Cubic Ag2HfSeO6 from first principles

This crystal was derived from Ag2HfTeO6 (Fm-3m) by replacing Te by Se.

VASP relaxed the cell in HSE06, with PBE PAW potentials (O, Se, Ag, Hf_pv), a 520 eV cutoff, Gaussian smearing of 0.02 eV, 25% exact exchange screened at 0.2 1/Å, and energies, forces and stresses corrected to twice the k-points along each axis by r2SCAN's change. That geometry also served for G0W0@HSE06 (VASP). A copy was also relaxed with r2SCAN (VASP).

Computing times, on virtual CPUs of a shared Intel Xeon server
Method | k-points | One run
HSE06 (VASP) | 3×3×3 | 7.6 min on 4 CPUs
r2SCAN (VASP) | 6×6×6 | 1.7 min on 1 CPU
TASK (VASP) | 6×6×6 | 83 s on 1 CPU
mBJ (VASP) | 6×6×6 | 2.6 min on 1 CPU
r2SCANh (VASP) | 3×3×3 | 3.5 min on 4 CPUs
G0W0@HSE06 (VASP) | 2×2×2 | 7 min on 6 CPUs
QSGW (VASP) | 2×2×2 | 21 min on 8 CPUs
One run is the wall time to compute the 10-atom cell from scratch, at fixed geometry with those k-points, plus any analysis of its bands, orbitals and charges, which differs between methods. Semilocal runs correct the energies, forces and stresses of HSE06 (VASP) for a coarse k-mesh, and a single run's time leaves them out.

A machine-learned potential finds that this structure, once disturbed, distorts and gains at least 32 meV per atom. The G0W0@HSE06 gap is rough, as its basis and k-mesh aren't fully converged. The HSE06 k-mesh is coarse, which can put its gap about 0.05 eV off.

The crystal is cubic (Fm-3m). Its primitive cell in extended XYZ format, in Å:
10
Lattice="0 3.8373 3.8373 3.8373 0 3.8373 3.8373 3.8373 0" pbc="T T T"
O 2.056 3.837 3.837
O 5.618 3.837 3.837
O 3.837 2.056 3.837
O 3.837 5.618 3.837
O 3.837 3.837 2.056
O 3.837 3.837 5.618
Ag 1.919 1.919 1.919
Ag 5.756 5.756 5.756
Se 3.837 3.837 3.837
Hf 0 0 0

Method | Band gap (eV) | Formation energy (eV/atom) | Volume per atom (Å³) | Harmonic-mean electron mass (m_e)
HSE06 | 3.29 | −1.241 | 11.30 | n/a
G0W0@HSE06 | 3.59 | n/a | n/a | n/a
r2SCAN | 1.80 | −1.358 | 11.36 | 0.465

In HSE06 the gap is direct. QSGW tends to overestimate gaps. The self-consistent QSGW in the program VASP gives a band gap of 3.98 eV.

At 0 K, the machine-learned potential PET-OMat-S+D3(BJ) finds it unstable, with imaginary vibration at the zone centre (down to 171i cm⁻¹).